Relaxed structures: Pb2ZrNbO6

In Pb2ZrNbO6, every Zr atom was replaced by Sn or Hf. Each began in the structure of Pb2ZrNbO6, and the atoms and the lattice relaxed within its symmetry.

Pb2ZrNbO6 (R3m), relaxed in LDA (Quantum ESPRESSO):
{"group": "R3m", "cell": {"a": 5.724, "c": 14.253}, "sites": [["Nb", "3a", 0, 0, 0.5063], ["O", "9b", 0.1672, 0.3343, 0.5819], ["O", "9b", 0.1738, 0.3475, 0.0855], ["Pb", "3a", 0, 0, 0.2761], ["Pb", "3a", 0, 0, 0.7759], ["Zr", "3a", 0, 0, 0.0071]]}

Pb2ZrNbO6 (R3m), relaxed in SOGGA (VASP):
{"group": "R3m", "cell": {"a": 5.761, "c": 14.33}, "sites": [["Nb", "3a", 0, 0, 0.506], ["O", "9b", 0.1667, 0.3334, 0.5821], ["O", "9b", 0.1736, 0.3472, 0.0857], ["Pb", "3a", 0, 0, 0.276], ["Pb", "3a", 0, 0, 0.7757], ["Zr", "3a", 0, 0, 0.0068]]}

Pb2ZrNbO6 (R3m), relaxed in r2SCAN+rVV10 (our DFT code):
{"group": "R3m", "cell": {"a": 5.797, "c": 14.352}, "sites": [["Nb", "3a", 0, 0, 0.5065], ["O", "9b", 0.1675, 0.335, 0.5813], ["O", "9b", 0.174, 0.348, 0.0848], ["Pb", "3a", 0, 0, 0.278], ["Pb", "3a", 0, 0, 0.7777], ["Zr", "3a", 0, 0, 0.0075]]}

Pb2ZrNbO6 (R3m), relaxed in HSE03 (our DFT code):
{"group": "R3m", "cell": {"a": 5.796, "c": 14.389}, "sites": [["Nb", "3a", 0, 0, 0.506], ["O", "9b", 0.1671, 0.3342, 0.5806], ["O", "9b", 0.1741, 0.3482, 0.0844], ["Pb", "3a", 0, 0, 0.2799], ["Pb", "3a", 0, 0, 0.7795], ["Zr", "3a", 0, 0, 0.0071]]}

Pb2SnNbO6 (R3m), unstable to distortion according to a learned potential, relaxed in PBEsol (our DFT code):
{"group": "R3m", "cell": {"a": 5.868, "c": 14.313}, "sites": [["Nb", "3a", 0, 0, 0.5156], ["O", "9b", 0.1703, 0.3407, 0.575], ["O", "9b", 0.1827, 0.3655, 0.0807], ["Pb", "3a", 0, 0, 0.2881], ["Pb", "3a", 0, 0, 0.781], ["Sn", "3a", 0, 0, 0.016]]}

Pb2SnNbO6 (R3m), unstable to distortion according to a learned potential, relaxed in SOGGA (VASP):
{"group": "R3m", "cell": {"a": 5.845, "c": 14.072}, "sites": [["Nb", "3a", 0, 0, 0.517], ["O", "9b", 0.172, 0.344, 0.5766], ["O", "9b", 0.1821, 0.3643, 0.0812], ["Pb", "3a", 0, 0, 0.2854], ["Pb", "3a", 0, 0, 0.7764], ["Sn", "3a", 0, 0, 0.0154]]}

Pb2SnNbO6 (R3m), unstable to distortion according to a learned potential, relaxed in r2SCAN+rVV10 (our DFT code):
{"group": "R3m", "cell": {"a": 5.843, "c": 13.958}, "sites": [["Nb", "3a", 0, 0, 0.5187], ["O", "9b", 0.1742, 0.3484, 0.5776], ["O", "9b", 0.179, 0.358, 0.0811], ["Pb", "3a", 0, 0, 0.2854], ["Pb", "3a", 0, 0, 0.7738], ["Sn", "3a", 0, 0, 0.0138]]}

Pb2SnNbO6 (R3m), unstable to distortion according to a learned potential, relaxed in HSE03 (our DFT code):
{"group": "R3m", "cell": {"a": 5.896, "c": 14.652}, "sites": [["Nb", "3a", 0, 0, 0.4861], ["O", "9b", 0.0007, 0.5003, 0.7615], ["O", "9b", 0.0315, 0.5157, 0.2535], ["Pb", "3a", 0, 0, 0.2123], ["Pb", "3a", 0, 0, 0.7071], ["Sn", "3a", 0, 0, 0.9819]]}

Pb2SnNbO6 (R3m), unstable to distortion according to a learned potential, relaxed in HSE06 (our DFT code):
{"group": "R3m", "cell": {"a": 5.895, "c": 14.657}, "sites": [["Nb", "3a", 0, 0, 0.5139], ["O", "9b", 0.1669, 0.3337, 0.5717], ["O", "9b", 0.1825, 0.365, 0.0798], ["Pb", "3a", 0, 0, 0.2931], ["Pb", "3a", 0, 0, 0.788], ["Sn", "3a", 0, 0, 0.0183]]}

Pb2HfNbO6 (R3m), relaxed in r2SCAN (our DFT code):
{"group": "R3m", "cell": {"a": 5.797, "c": 14.319}, "sites": [["Hf", "3a", 0, 0, 0.9925], ["Nb", "3a", 0, 0, 0.4933], ["O", "9b", 0.0032, 0.5016, 0.7514], ["O", "9b", 0.0124, 0.5062, 0.2489], ["Pb", "3a", 0, 0, 0.2229], ["Pb", "3a", 0, 0, 0.7225]]}

Pb2HfNbO6 (R3m), relaxed in PBEsol (our DFT code):
{"group": "R3m", "cell": {"a": 5.768, "c": 14.242}, "sites": [["Hf", "3a", 0, 0, 0.9928], ["Nb", "3a", 0, 0, 0.4934], ["O", "9b", 0.0011, 0.5005, 0.7502], ["O", "9b", 0.0117, 0.5058, 0.2475], ["Pb", "3a", 0, 0, 0.2267], ["Pb", "3a", 0, 0, 0.7263]]}

Pb2HfNbO6 (R3m), relaxed in LDA (Quantum ESPRESSO):
{"group": "R3m", "cell": {"a": 5.705, "c": 14.06}, "sites": [["Hf", "3a", 0, 0, 0.0072], ["Nb", "3a", 0, 0, 0.5068], ["O", "9b", 0.1676, 0.3352, 0.5843], ["O", "9b", 0.1717, 0.3433, 0.0864], ["Pb", "3a", 0, 0, 0.2709], ["Pb", "3a", 0, 0, 0.7708]]}

Pb2HfNbO6 (R3m), relaxed in SOGGA (VASP):
{"group": "R3m", "cell": {"a": 5.744, "c": 14.169}, "sites": [["Hf", "3a", 0, 0, 0.007], ["Nb", "3a", 0, 0, 0.5066], ["O", "9b", 0.1668, 0.3336, 0.5844], ["O", "9b", 0.1719, 0.3437, 0.0868], ["Pb", "3a", 0, 0, 0.2705], ["Pb", "3a", 0, 0, 0.77]]}

Pb2HfNbO6 (R3m), relaxed in r2SCAN+rVV10 (our DFT code):
{"group": "R3m", "cell": {"a": 5.782, "c": 14.235}, "sites": [["Hf", "3a", 0, 0, 0.0076], ["Nb", "3a", 0, 0, 0.507], ["O", "9b", 0.168, 0.336, 0.5827], ["O", "9b", 0.1727, 0.3453, 0.0853], ["Pb", "3a", 0, 0, 0.2749], ["Pb", "3a", 0, 0, 0.7745]]}

Pb2HfNbO6 (R3m), relaxed in HSE03 (our DFT code):
{"group": "R3m", "cell": {"a": 5.793, "c": 14.268}, "sites": [["Hf", "3a", 0, 0, 0.0074], ["Nb", "3a", 0, 0, 0.5067], ["O", "9b", 0.1675, 0.335, 0.5818], ["O", "9b", 0.1732, 0.3465, 0.0849], ["Pb", "3a", 0, 0, 0.2771], ["Pb", "3a", 0, 0, 0.7764]]}

Pb2HfNbO6 (R3m), relaxed in HSE06 (our DFT code):
{"group": "R3m", "cell": {"a": 5.793, "c": 14.25}, "sites": [["Hf", "3a", 0, 0, 0.9926], ["Nb", "3a", 0, 0, 0.4933], ["O", "9b", 0.0017, 0.5009, 0.7516], ["O", "9b", 0.0132, 0.5066, 0.2484], ["Pb", "3a", 0, 0, 0.2235], ["Pb", "3a", 0, 0, 0.7227]]}
